Relaxed structures from a DFT study of Ti on B's site in BN (F-43m)

They can include metastable forms and reference structures, such as a clean host or a free molecule. Learned potentials proposed many of the starting structures, and made any amorphous part.

A periodic cell (B63N64Ti, charge -3, net moment 4 μB), relaxed in DD-RSH-CAM:
128
Lattice="-7.2194 0 7.2194 0 7.2194 7.2194 -7.2194 7.2194 0" pbc="T T T"
N -2.706 2.705 2.704
N -4.514 4.513 2.704
N -6.323 6.321 2.707
N -8.117 8.116 2.707
B -3.61 3.609 3.608
B -5.421 5.419 3.608
B -7.22 7.218 3.609
B -9.019 9.017 3.608
N -4.514 2.705 4.511
N -6.318 4.512 4.51
N -2.707 4.512 4.511
N -8.123 6.315 4.513
N -4.515 6.316 4.51
N -9.925 8.12 4.51
N -6.317 8.121 4.513
N -8.122 9.924 4.511
B -5.42 3.608 5.421
B -7.22 5.412 5.414
B -3.61 5.418 5.42
B -9.026 7.218 5.414
B -5.414 7.219 5.414
B -10.83 9.019 5.42
B -7.219 9.024 5.414
B -9.02 10.829 5.42
N -6.325 2.712 6.319
N -8.124 4.514 6.314
N -4.513 4.512 6.315
N -9.924 6.314 6.314
N -6.318 6.316 6.316
N -2.713 6.324 6.318
N -11.726 8.113 6.319
N -8.122 8.12 6.316
N -4.516 8.123 6.314
N -9.926 9.925 6.315
N -6.316 9.922 6.314
N -8.114 11.725 6.319
B -7.221 3.607 7.221
B -9.026 5.413 7.22
B -5.413 5.411 7.22
B -10.831 7.217 7.221
B -7.22 7.219 7.22
B -3.608 7.22 7.221
B -9.027 9.025 7.22
B -5.414 9.024 7.22
B -10.829 10.828 7.226
B -7.218 10.83 7.221
B -12.605 9.052 7.26
B -9.054 12.604 7.26
N -8.119 2.71 8.115
N -9.927 4.511 8.119
N -6.316 4.513 8.121
N -11.729 6.319 8.115
N -8.121 6.317 8.12
N -4.515 6.315 8.121
N -9.925 8.122 8.121
N -6.318 8.12 8.12
N -2.711 8.117 8.115
N -8.123 9.923 8.121
N -4.513 9.925 8.12
N -11.698 9.96 8.125
N -9.961 11.697 8.125
N -6.321 11.727 8.115
N -13.355 8.302 8.298
N -8.305 13.353 8.298
B -9.02 3.608 9.021
B -10.831 5.419 9.021
B -7.22 5.412 9.027
B -9.026 7.218 9.027
B -5.413 7.219 9.027
B -10.823 9.031 9.031
B -7.22 9.025 9.027
B -3.609 9.018 9.021
B -12.627 10.835 9.032
B -9.032 10.821 9.031
B -5.42 10.829 9.021
B -10.836 12.625 9.031
B -12.61 7.26 9.051
B -14.398 9.047 9.051
B -7.261 12.608 9.051
B -9.049 14.397 9.051
N -8.122 4.511 9.923
N -9.927 6.317 9.923
N -6.316 6.315 9.922
N -8.123 8.122 9.923
N -4.512 8.12 9.924
N -9.928 9.926 9.927
N -6.318 9.925 9.924
N -11.732 11.73 9.927
N -11.702 8.126 9.958
N -13.533 9.956 9.958
N -8.127 11.7 9.958
N -9.957 13.53 9.958
B -9.022 5.417 10.83
B -10.832 7.228 10.829
B -7.22 7.219 10.834
B -12.628 9.03 10.838
B -9.031 9.03 10.821
B -5.418 9.02 10.831
B -14.43 10.826 10.828
B -10.83 10.828 10.831
B -7.23 10.83 10.828
B -12.628 12.626 10.822
B -9.031 12.626 10.838
B -10.827 14.428 10.828
N -8.117 6.321 11.729
N -9.961 8.124 11.695
N -6.322 8.116 11.729
N -11.731 9.927 11.731
N -8.124 9.96 11.695
N -13.535 11.696 11.695
N -9.928 11.729 11.731
N -11.698 13.533 11.695
B -9.061 7.266 12.607
B -10.838 9.031 12.629
B -7.267 9.06 12.607
B -12.627 10.82 12.629
B -9.032 10.837 12.629
B -14.392 12.596 12.607
B -10.821 12.625 12.629
B -12.598 14.391 12.607
N -8.315 8.314 13.354
N -13.344 13.342 13.354
N -9.963 9.962 13.533
N -11.696 11.694 13.534
Ti -7.218 7.22 14.416
B -9.057 9.056 14.399
B -10.829 10.828 14.427
B -12.602 12.6 14.399

A periodic cell (B63N64Ti, charge -2, net moment 3 μB), relaxed in DD-RSH-CAM:
128
Lattice="-7.2194 0 7.2194 0 7.2194 7.2194 -7.2194 7.2194 0" pbc="T T T"
N -2.707 2.705 2.705
N -4.514 4.512 2.705
N -6.322 6.321 2.709
N -8.118 8.116 2.709
B -3.61 3.608 3.613
B -5.419 5.418 3.612
B -1.802 5.417 3.617
B -7.22 7.219 3.609
B -3.612 7.226 3.613
B -9.02 9.019 3.613
B -5.41 9.029 3.62
B -7.212 10.827 3.614
N -4.513 2.705 4.511
N -6.316 4.512 4.51
N -2.707 4.512 4.511
N -8.123 6.315 4.512
N -4.513 6.314 4.511
N -9.927 8.122 4.511
N -6.316 8.122 4.513
N -8.124 9.925 4.512
B -5.418 3.607 5.415
B -7.221 5.412 5.41
B -3.608 5.417 5.415
B -9.026 7.218 5.41
B -5.413 7.218 5.41
B -10.832 9.018 5.416
B -7.22 9.024 5.41
B -9.021 10.829 5.416
N -6.322 2.712 6.319
N -8.123 4.514 6.314
N -4.513 4.512 6.313
N -9.924 6.315 6.315
N -6.318 6.316 6.316
N -2.71 6.321 6.319
N -11.73 8.116 6.32
N -8.122 8.12 6.316
N -4.515 8.122 6.315
N -9.927 9.924 6.314
N -6.316 9.923 6.315
N -8.117 11.725 6.32
B -7.221 3.605 7.224
B -9.026 5.412 7.223
B -5.412 5.412 7.223
B -10.834 7.218 7.223
B -7.22 7.218 7.223
B -3.606 7.219 7.223
B -9.027 9.026 7.223
B -5.414 9.024 7.223
B -10.829 10.828 7.23
B -7.219 10.831 7.224
B -12.605 9.057 7.267
B -9.055 12.601 7.265
N -8.119 2.711 8.116
N -9.927 4.512 8.122
N -6.316 4.514 8.121
N -11.728 6.321 8.116
N -8.122 6.317 8.12
N -4.515 6.315 8.121
N -9.925 8.122 8.121
N -6.318 8.12 8.12
N -2.711 8.117 8.115
N -8.124 9.923 8.122
N -4.513 9.925 8.121
N -11.698 9.958 8.12
N -9.96 11.699 8.12
N -6.321 11.725 8.115
N -13.357 8.306 8.3
N -8.302 13.35 8.299
B -9.02 3.607 9.018
B -10.832 5.418 9.018
B -7.221 5.411 9.023
B -9.027 7.218 9.023
B -5.413 7.219 9.024
B -10.823 9.03 9.027
B -7.219 9.025 9.024
B -3.609 9.019 9.017
B -12.628 10.834 9.027
B -9.031 10.823 9.027
B -5.42 10.829 9.017
B -10.836 12.626 9.027
B -12.609 7.261 9.051
B -14.399 9.052 9.051
B -7.26 12.604 9.05
B -9.051 14.396 9.05
N -8.124 4.512 9.925
N -9.927 6.315 9.925
N -6.318 6.315 9.922
N -8.124 8.122 9.923
N -4.513 8.122 9.925
N -9.927 9.926 9.924
N -6.316 9.924 9.925
N -11.731 11.729 9.924
N -11.7 8.121 9.956
N -13.537 9.958 9.959
N -8.121 11.699 9.958
N -9.96 13.535 9.958
B -7.22 7.219 10.838
B -9.031 9.03 10.825
B -5.419 9.018 10.836
B -10.829 10.828 10.833
B -7.227 10.83 10.832
B -12.628 12.625 10.822
B -9.029 12.627 10.838
B -10.829 14.43 10.833
N -8.119 6.321 11.728
N -9.96 8.123 11.697
N -6.322 8.116 11.729
N -11.732 9.926 11.729
N -8.124 9.959 11.696
N -13.535 11.698 11.696
N -9.927 11.73 11.729
N -11.7 13.531 11.698
B -9.058 7.264 12.601
B -10.837 9.03 12.626
B -7.265 9.061 12.6
B -12.628 10.819 12.625
B -9.031 10.835 12.626
B -14.395 12.597 12.6
B -10.82 12.625 12.626
B -12.601 14.391 12.6
N -8.308 8.311 13.349
N -13.353 13.346 13.35
N -9.962 9.96 13.535
N -11.7 11.698 13.535
Ti -7.217 7.219 14.425
B -9.054 9.055 14.401
B -10.831 10.829 14.434
B -12.606 12.602 14.401

A periodic cell (B63N64Ti, charge -1, atomic moments summing to 1.7 μB), relaxed in r2SCAN:
128
Lattice="-7.2194 0 7.2194 0 7.2194 7.2194 -7.2194 7.2194 0" pbc="T T T"
N -2.706 2.705 2.705
N -4.514 4.512 2.705
N -6.322 6.32 2.71
N -8.118 8.116 2.709
B -3.611 3.608 3.61
B -5.419 5.417 3.609
B -7.22 7.218 3.606
B -9.02 9.02 3.609
B -5.41 9.029 3.618
N -4.514 2.704 4.513
N -6.316 4.511 4.511
N -2.707 4.512 4.512
N -8.124 6.315 4.513
N -4.513 6.315 4.511
N -9.927 8.122 4.511
N -6.317 8.121 4.513
N -8.123 9.926 4.511
B -5.419 3.606 5.42
B -7.22 5.412 5.413
B -3.609 5.417 5.419
B -9.026 7.219 5.414
B -5.414 7.218 5.414
B -10.831 9.019 5.42
B -7.22 9.024 5.414
B -3.62 9.029 5.409
B -9.021 10.83 5.419
B -5.409 10.818 5.409
N -6.323 2.707 6.321
N -8.123 4.514 6.315
N -4.513 4.512 6.314
N -9.925 6.316 6.316
N -6.318 6.316 6.316
N -2.71 6.32 6.321
N -11.731 8.116 6.321
N -8.122 8.12 6.316
N -4.515 8.121 6.315
N -9.927 9.925 6.314
N -6.317 9.923 6.315
N -8.118 11.727 6.321
B -7.219 3.603 7.22
B -9.026 5.412 7.22
B -5.413 5.412 7.22
B -10.836 7.219 7.22
B -7.22 7.218 7.219
B -3.605 7.218 7.221
B -9.027 9.025 7.219
B -5.414 9.024 7.22
B -10.831 10.827 7.226
B -7.221 10.833 7.221
B -12.606 9.051 7.262
B -9.051 12.606 7.26
N -8.117 2.706 8.115
N -9.927 4.511 8.122
N -6.317 4.514 8.121
N -11.732 6.321 8.116
N -8.122 6.316 8.12
N -4.514 6.315 8.122
N -9.925 8.121 8.121
N -6.318 8.12 8.12
N -2.709 8.116 8.117
N -8.124 9.923 8.122
N -4.513 9.926 8.121
N -11.702 9.956 8.122
N -9.958 11.699 8.12
N -6.322 11.729 8.117
N -13.36 8.298 8.303
N -8.296 13.36 8.298
B -9.02 3.605 9.02
B -10.833 5.418 9.02
B -7.22 5.412 9.026
B -9.026 7.218 9.026
B -5.413 7.219 9.026
B -10.821 9.029 9.03
B -7.219 9.025 9.026
B -3.608 9.02 9.021
B -12.629 10.837 9.03
B -9.03 10.823 9.029
B -5.419 10.83 9.021
B -10.834 12.628 9.029
B -12.606 7.258 9.059
B -14.399 9.052 9.059
B -7.26 12.605 9.056
B -9.052 14.397 9.055
N -8.125 4.512 9.925
N -9.927 6.314 9.925
N -6.317 6.316 9.922
N -8.122 8.121 9.922
N -4.513 8.123 9.925
N -9.927 9.927 9.923
N -6.316 9.925 9.925
N -11.73 11.731 9.924
N -11.7 8.122 9.956
N -13.535 9.958 9.956
N -8.122 11.698 9.957
N -9.959 13.536 9.956
B -9.021 5.418 10.833
B -10.83 7.226 10.829
B -7.219 7.219 10.835
B -9.031 9.03 10.818
B -5.419 9.019 10.833
B -14.432 10.828 10.829
B -10.829 10.829 10.827
B -7.227 10.828 10.83
B -12.628 12.627 10.818
B -9.029 12.628 10.834
B -10.83 14.431 10.83
N -8.118 6.321 11.729
N -9.959 8.124 11.697
N -6.322 8.116 11.73
N -11.731 9.927 11.728
N -8.126 9.957 11.698
N -13.534 11.699 11.697
N -9.927 11.731 11.727
N -11.701 13.532 11.698
B -9.061 7.259 12.604
B -7.263 9.057 12.603
B -9.031 10.839 12.628
B -14.399 12.597 12.604
B -10.819 12.627 12.628
B -12.601 14.395 12.604
N -8.308 8.304 13.351
N -13.354 13.35 13.352
N -9.959 9.958 13.531
N -11.7 11.698 13.532
Ti -7.215 7.225 14.413
B -9.06 9.056 14.396
B -10.829 10.828 14.431
B -12.602 12.598 14.396
